Relaxed structures: WNbS3Te

Biaxial strain was applied to WNbS3Te in the (0001) plane. Positive strain is tensile. Indices refer to the conventional cell of the ordered crystal (P3m1). The atoms and the rest of the lattice relaxed, so that the only stress is the imposed one.

WNbS3Te (P3m1), +0.8% biaxial strain in the (0001) plane, relaxed in PBE+D3(BJ):
{"group": "P3m1", "cell": {"a": 3.256, "c": 12.687}, "sites": [["Nb", "1a", 0, 0, 0.2257], ["S", "1a", 0, 0, 0.6371], ["S", "1a", 0, 0, 0.8798], ["S", "1c", "2/3", "1/3", 0.105], ["Te", "1c", "2/3", "1/3", 0.3939], ["W", "1c", "2/3", "1/3", 0.7585]]}

WNbS3Te (P3m1), +1.6% biaxial strain in the (0001) plane, relaxed in PBE+D3(BJ):
{"group": "P3m1", "cell": {"a": 3.282, "c": 12.607}, "sites": [["Nb", "1a", 0, 0, 0.2269], ["S", "1a", 0, 0, 0.6367], ["S", "1a", 0, 0, 0.8797], ["S", "1c", "2/3", "1/3", 0.1069], ["Te", "1c", "2/3", "1/3", 0.3915], ["W", "1c", "2/3", "1/3", 0.7583]]}

WNbS3Te (P3m1), +2.4% biaxial strain in the (0001) plane, relaxed in PBE+D3(BJ):
{"group": "P3m1", "cell": {"a": 3.307, "c": 12.553}, "sites": [["Nb", "1a", 0, 0, 0.2275], ["S", "1a", 0, 0, 0.6367], ["S", "1a", 0, 0, 0.8794], ["S", "1c", "2/3", "1/3", 0.1081], ["Te", "1c", "2/3", "1/3", 0.3901], ["W", "1c", "2/3", "1/3", 0.7582]]}

WNbS3Te (P3m1), +2.4% biaxial strain in the (0001) plane, other dimensions held, relaxed in PBE+D3(BJ):
{"group": "P3m1", "cell": {"a": 3.307, "c": 12.771}, "sites": [["Nb", "1a", 0, 0, 0.2274], ["S", "1a", 0, 0, 0.6388], ["S", "1a", 0, 0, 0.8778], ["S", "1c", "2/3", "1/3", 0.1099], ["Te", "1c", "2/3", "1/3", 0.3878], ["W", "1c", "2/3", "1/3", 0.7584]]}
